Relaxed structures: GaAlO3

One point defect at a time was put into GaAlO3: Al vacancy; Ga vacancy. The perfect cell has 40 atoms. Its lattice was held, and the atoms relaxed.

A neutral Ga vacancy in GaAlO3 (R32), 40-atom cell, spin-polarized, relaxed in r2SCAN (VASP):
{"group": "R3", "cell": {"a": 9.764, "c": 13.219}, "sites": [["Al", "3a", 0, 0, 0.396], ["Al", "3a", 0, 0, 0.6028], ["Al", "9b", 0.1648, 0.3388, 0.7284], ["Al", "9b", 0.1659, 0.3343, 0.9384], ["Ga", "3a", 0, 0, 0.9236], ["Ga", "9b", 0.1658, 0.8301, 0.4376], ["Ga", "9b", 0.1663, 0.3373, 0.2294], ["O", "9b", 0.0004, 0.1681, 0.9955], ["O", "9b", 0.0013, 0.8547, 0.499], ["O", "9b", 0.0083, 0.6735, 0.3347], ["O", "9b", 0.0102, 0.1731, 0.3295], ["O", "9b", 0.018, 0.3353, 0.8298], ["O", "9b", 0.0221, 0.8331, 0.8343], ["O", "9b", 0.1488, 0.6909, 0.8344], ["O", "9b", 0.168, 0.4922, 0.3332]]}
